Relaxed structures: NbCo2

The amount of Zr in NbCo2 was varied, by putting it in place of one Co atom in cells of 24 and 6 atoms. In each cell the atoms and the lattice relaxed.

NbCo2 (Fd-3m), relaxed in r2SCAN+SOC (our DFT code):
{"group": "Fd-3m", "origin": 2, "cell": {"a": 6.675}, "sites": [["Co", "16d", 0, 0, 0.5], ["Nb", "8a", 0.125, 0.125, 0.125]]}

Zr substituting for Co in NbCo2 (Fd-3m), 6.25% Zr, relaxed in r2SCAN (our DFT code):
{"group": "R-3m", "cell": {"a": 9.6, "c": 11.657}, "sites": [["Co", "9d", 0, 0.5, 0.5], ["Co", "18f", 0, 0.2494, 0], ["Co", "18h", 0.0857, 0.1713, 0.6713], ["Nb", "6c", 0, 0, 0.1208], ["Nb", "18h", 0.0183, 0.5091, 0.8749], ["Zr", "3b", 0, 0, 0.5]]}

Zr substituting for Co in NbCo2 (Fd-3m), 6.25% Zr, relaxed in PBEsol (VASP):
{"group": "R-3m", "cell": {"a": 9.536, "c": 11.597}, "sites": [["Co", "9d", 0, 0.5, 0.5], ["Co", "18f", 0, 0.2493, 0], ["Co", "18h", 0.0855, 0.171, 0.6717], ["Nb", "6c", 0, 0, 0.1212], ["Nb", "18h", 0.0178, 0.5089, 0.8749], ["Zr", "3b", 0, 0, 0.5]]}

Zr substituting for Co in NbCo2 (Fd-3m), 6.25% Zr, relaxed in r2SCAN+SOC (our DFT code):
{"group": "R-3m", "cell": {"a": 9.6, "c": 11.658}, "sites": [["Co", "9d", 0, 0.5, 0.5], ["Co", "18f", 0, 0.2495, 0], ["Co", "18h", 0.0856, 0.1713, 0.6713], ["Nb", "6c", 0, 0, 0.1209], ["Nb", "18h", 0.0182, 0.5091, 0.8749], ["Zr", "3b", 0, 0, 0.5]]}

Zr substituting for Co in NbCo2 (Fd-3m), 6.25% Zr, relaxed in TM (VASP):
{"group": "R-3m", "cell": {"a": 9.577, "c": 11.646}, "sites": [["Co", "9d", 0, 0.5, 0.5], ["Co", "18f", 0, 0.2495, 0], ["Co", "18h", 0.0855, 0.171, 0.6716], ["Nb", "6c", 0, 0, 0.1212], ["Nb", "18h", 0.0171, 0.5085, 0.8749], ["Zr", "3b", 0, 0, 0.5]]}

Zr substituting for Co in NbCo2 (Fd-3m), 6.25% Zr, relaxed in HSE06 (our DFT code):
{"group": "R-3m", "cell": {"a": 9.591, "c": 11.548}, "sites": [["Co", "9d", 0, 0.5, 0.5], ["Co", "18f", 0, 0.2501, 0], ["Co", "18h", 0.0858, 0.1716, 0.6683], ["Nb", "6c", 0, 0, 0.1188], ["Nb", "18h", 0.0212, 0.5106, 0.8751], ["Zr", "3b", 0, 0, 0.5]]}

Zr substituting for Co in NbCo2 (Fd-3m), 25% Zr, relaxed in r2SCAN (our DFT code):
{"group": "R-3m", "cell": {"a": 5.061, "c": 11.706}, "sites": [["Co", "9d", 0, 0.5, 0.5], ["Nb", "6c", 0, 0, 0.3771], ["Zr", "3a", 0, 0, 0]]}

Zr substituting for Co in NbCo2 (Fd-3m), 25% Zr, relaxed in PBEsol (VASP):
{"group": "R-3m", "cell": {"a": 5.01, "c": 11.685}, "sites": [["Co", "9d", 0, 0.5, 0.5], ["Nb", "6c", 0, 0, 0.3766], ["Zr", "3a", 0, 0, 0]]}

Zr substituting for Co in NbCo2 (Fd-3m), 25% Zr, relaxed in r2SCAN+SOC (our DFT code):
{"group": "R-3m", "cell": {"a": 5.06, "c": 11.71}, "sites": [["Co", "9d", 0, 0.5, 0.5], ["Nb", "6c", 0, 0, 0.3771], ["Zr", "3a", 0, 0, 0]]}

Zr substituting for Co in NbCo2 (Fd-3m), 25% Zr, relaxed in TM (VASP):
{"group": "R-3m", "cell": {"a": 5.034, "c": 11.747}, "sites": [["Co", "9d", 0, 0.5, 0.5], ["Nb", "6c", 0, 0, 0.3769], ["Zr", "3a", 0, 0, 0]]}

Zr substituting for Co in NbCo2 (Fd-3m), 25% Zr, relaxed in HSE06 (our DFT code):
{"group": "R-3m", "cell": {"a": 5.083, "c": 11.483}, "sites": [["Co", "9d", 0, 0.5, 0.5], ["Nb", "6c", 0, 0, 0.3789], ["Zr", "3a", 0, 0, 0]]}

Zr substituting for Co in NbCo2 (Fd-3m), 25% Zr, relaxed in HSE12s (our DFT code):
{"group": "R-3m", "cell": {"a": 5.108, "c": 11.369}, "sites": [["Co", "9d", 0, 0.5, 0.5], ["Nb", "6c", 0, 0, 0.3783], ["Zr", "3a", 0, 0, 0]]}
